Relaxed structures: VRh3

In VRh3, one V atom in 8 was replaced by Mn, Nb or Ta. All runs used one cell of 32 atoms, in which the atoms and the lattice relaxed.

Mn substituting for V in VRh3 (Pm-3m), 1 in 8, spin-polarized, relaxed in r2SCAN:
{"group": "Pm-3m", "cell": {"a": 7.557}, "sites": [["Mn", "1a", 0, 0, 0], ["Rh", "12i", 0, 0.2532, 0.2532], ["Rh", "12j", 0.2508, 0.2508, 0.5], ["V", "1b", 0.5, 0.5, 0.5], ["V", "3c", 0, 0.5, 0.5], ["V", "3d", 0, 0, 0.5]]}

Mn substituting for V in VRh3 (Pm-3m), 1 in 8, spin-polarized, relaxed in PBEsol:
{"group": "Pm-3m", "cell": {"a": 7.511}, "sites": [["Mn", "1a", 0, 0, 0], ["Rh", "12i", 0, 0.2514, 0.2514], ["Rh", "12j", 0.2503, 0.2503, 0.5], ["V", "1b", 0.5, 0.5, 0.5], ["V", "3c", 0, 0.5, 0.5], ["V", "3d", 0, 0, 0.5]]}

Nb substituting for V in VRh3 (Pm-3m), 1 in 8, relaxed in r2SCAN:
{"group": "Pm-3m", "cell": {"a": 7.573}, "sites": [["Nb", "1a", 0, 0, 0], ["Rh", "12i", 0, 0.2532, 0.2532], ["Rh", "12j", 0.2507, 0.2507, 0.5], ["V", "1b", 0.5, 0.5, 0.5], ["V", "3c", 0, 0.5, 0.5], ["V", "3d", 0, 0, 0.5]]}

Nb substituting for V in VRh3 (Pm-3m), 1 in 8, relaxed in PBEsol:
{"group": "Pm-3m", "cell": {"a": 7.534}, "sites": [["Nb", "1a", 0, 0, 0], ["Rh", "12i", 0, 0.2531, 0.2531], ["Rh", "12j", 0.2507, 0.2507, 0.5], ["V", "1b", 0.5, 0.5, 0.5], ["V", "3c", 0, 0.5, 0.5], ["V", "3d", 0, 0, 0.5]]}

Nb substituting for V in VRh3 (Pm-3m), 1 in 8, relaxed in HSE06:
{"group": "Pm-3m", "cell": {"a": 7.529}, "sites": [["Nb", "1a", 0, 0, 0], ["Rh", "12i", 0, 0.2531, 0.2531], ["Rh", "12j", 0.2506, 0.2506, 0.5], ["V", "1b", 0.5, 0.5, 0.5], ["V", "3c", 0, 0.5, 0.5], ["V", "3d", 0, 0, 0.5]]}

Ta substituting for V in VRh3 (Pm-3m), 1 in 8, relaxed in r2SCAN:
{"group": "Pm-3m", "cell": {"a": 7.572}, "sites": [["Rh", "12i", 0, 0.2531, 0.2531], ["Rh", "12j", 0.2506, 0.2506, 0.5], ["Ta", "1a", 0, 0, 0], ["V", "1b", 0.5, 0.5, 0.5], ["V", "3c", 0, 0.5, 0.5], ["V", "3d", 0, 0, 0.5]]}

Ta substituting for V in VRh3 (Pm-3m), 1 in 8, relaxed in PBEsol:
{"group": "Pm-3m", "cell": {"a": 7.535}, "sites": [["Rh", "12i", 0, 0.2531, 0.2531], ["Rh", "12j", 0.2507, 0.2507, 0.5], ["Ta", "1a", 0, 0, 0], ["V", "1b", 0.5, 0.5, 0.5], ["V", "3c", 0, 0.5, 0.5], ["V", "3d", 0, 0, 0.5]]}

Ta substituting for V in VRh3 (Pm-3m), 1 in 8, relaxed in HSE06:
{"group": "Pm-3m", "cell": {"a": 7.53}, "sites": [["Rh", "12i", 0, 0.2531, 0.2531], ["Rh", "12j", 0.2506, 0.2506, 0.5], ["Ta", "1a", 0, 0, 0], ["V", "1b", 0.5, 0.5, 0.5], ["V", "3c", 0, 0.5, 0.5], ["V", "3d", 0, 0, 0.5]]}
